Relaxed structures: Li2NbAsO6

In Li2NbAsO6, one Nb atom in 4 was replaced by Mo, Hf or W. All runs used one cell of 40 atoms, in which the atoms and the lattice relaxed.

Mo substituting for Nb in Li2NbAsO6 (R3), 1 in 4, spin-polarized, relaxed in PBEsol (VASP):
{"group": "R3", "cell": {"a": 10.108, "c": 14.003}, "sites": [["As", "3a", 0, 0, 0.8479], ["As", "9b", 0.1668, 0.335, 0.1798], ["Li", "3a", 0, 0, 0.362], ["Li", "3a", 0, 0, 0.6365], ["Li", "9b", 0.0039, 0.5026, 0.6367], ["Li", "9b", 0.1681, 0.3393, 0.691], ["Mo", "3a", 0, 0, 0.1579], ["Nb", "9b", 0.1662, 0.8318, 0.4792], ["O", "9b", 0.0016, 0.1912, 0.576], ["O", "9b", 0.0217, 0.3394, 0.092], ["O", "9b", 0.0249, 0.6668, 0.2433], ["O", "9b", 0.0262, 0.1679, 0.2458], ["O", "9b", 0.029, 0.85, 0.0937], ["O", "9b", 0.1475, 0.1445, 0.7597], ["O", "9b", 0.1597, 0.6858, 0.0908], ["O", "9b", 0.1674, 0.0258, 0.9105]]}

Hf substituting for Nb in Li2NbAsO6 (R3), 1 in 4, spin-polarized, relaxed in PBEsol (VASP):
{"group": "R3", "cell": {"a": 10.154, "c": 13.924}, "sites": [["As", "3a", 0, 0, 0.8476], ["As", "9b", 0.1659, 0.8319, 0.179], ["Hf", "3a", 0, 0, 0.1483], ["Li", "3a", 0, 0, 0.3607], ["Li", "3a", 0, 0, 0.6348], ["Li", "9b", 0.0004, 0.5037, 0.36], ["Li", "9b", 0.0048, 0.5023, 0.6358], ["Nb", "9b", 0.1666, 0.3335, 0.4799], ["O", "9b", 0.0012, 0.695, 0.578], ["O", "9b", 0.0225, 0.3395, 0.0924], ["O", "9b", 0.0248, 0.172, 0.2445], ["O", "9b", 0.0261, 0.8303, 0.0922], ["O", "9b", 0.143, 0.4759, 0.2432], ["O", "9b", 0.1482, 0.1425, 0.7598], ["O", "9b", 0.1648, 0.6823, 0.0932], ["O", "9b", 0.1664, 0.0255, 0.9115]]}

W substituting for Nb in Li2NbAsO6 (R3), 1 in 4, spin-polarized, relaxed in PBEsol (VASP):
{"group": "R3", "cell": {"a": 10.128, "c": 14.03}, "sites": [["As", "3a", 0, 0, 0.8476], ["As", "9b", 0.1674, 0.3366, 0.1797], ["Li", "3a", 0, 0, 0.364], ["Li", "3a", 0, 0, 0.6381], ["Li", "9b", 0.0038, 0.5029, 0.6371], ["Li", "9b", 0.1659, 0.3369, 0.6915], ["Nb", "9b", 0.1664, 0.8317, 0.4804], ["O", "9b", 0.0021, 0.1918, 0.5767], ["O", "9b", 0.0234, 0.341, 0.0915], ["O", "9b", 0.0247, 0.6673, 0.2432], ["O", "9b", 0.0251, 0.1663, 0.2444], ["O", "9b", 0.0271, 0.8496, 0.0925], ["O", "9b", 0.1477, 0.1439, 0.7598], ["O", "9b", 0.1589, 0.6848, 0.0908], ["O", "9b", 0.1667, 0.0246, 0.9103], ["W", "3a", 0, 0, 0.1563]]}
